Relaxed structures: Ga2NAs

The amount of S in Ga2NAs was varied, by putting it in place of one N atom in cells of 28 and 16 atoms. In each cell the atoms and the lattice relaxed.

S substituting for N in Ga2NAs (R3m), 14.3% S, relaxed in PBEsol (VASP):
{"group": "R3", "cell": {"a": 9.739, "c": 18.304}, "sites": [["As", "3a", 0, 0, 0.7934], ["As", "9b", 0.0452, 0.234, 0.4788], ["As", "9b", 0.1473, 0.7165, 0.8084], ["Ga", "3a", 0, 0, 0.2815], ["Ga", "3a", 0, 0, 0.4172], ["Ga", "9b", 0.047, 0.4368, 0.6209], ["Ga", "9b", 0.0505, 0.2433, 0.0857], ["Ga", "9b", 0.1347, 0.7177, 0.4184], ["Ga", "9b", 0.1396, 0.7088, 0.2843], ["N", "9b", 0.0369, 0.2282, 0.5851], ["N", "9b", 0.1592, 0.72, 0.9144], ["S", "3a", 0, 0, 0.9198]]}

S substituting for N in Ga2NAs (R3m), 25% S, relaxed in PBEsol (VASP):
{"group": "R3m", "cell": {"a": 7.525, "c": 18.229}, "sites": [["As", "3a", 0, 0, 0.4408], ["As", "9b", 0.1704, 0.3408, 0.7846], ["Ga", "3a", 0, 0, 0.0577], ["Ga", "3a", 0, 0, 0.9215], ["Ga", "9b", 0.0555, 0.5278, 0.931], ["Ga", "9b", 0.1709, 0.3418, 0.3974], ["N", "9b", 0.1792, 0.3585, 0.8916], ["S", "3a", 0, 0, 0.566]]}
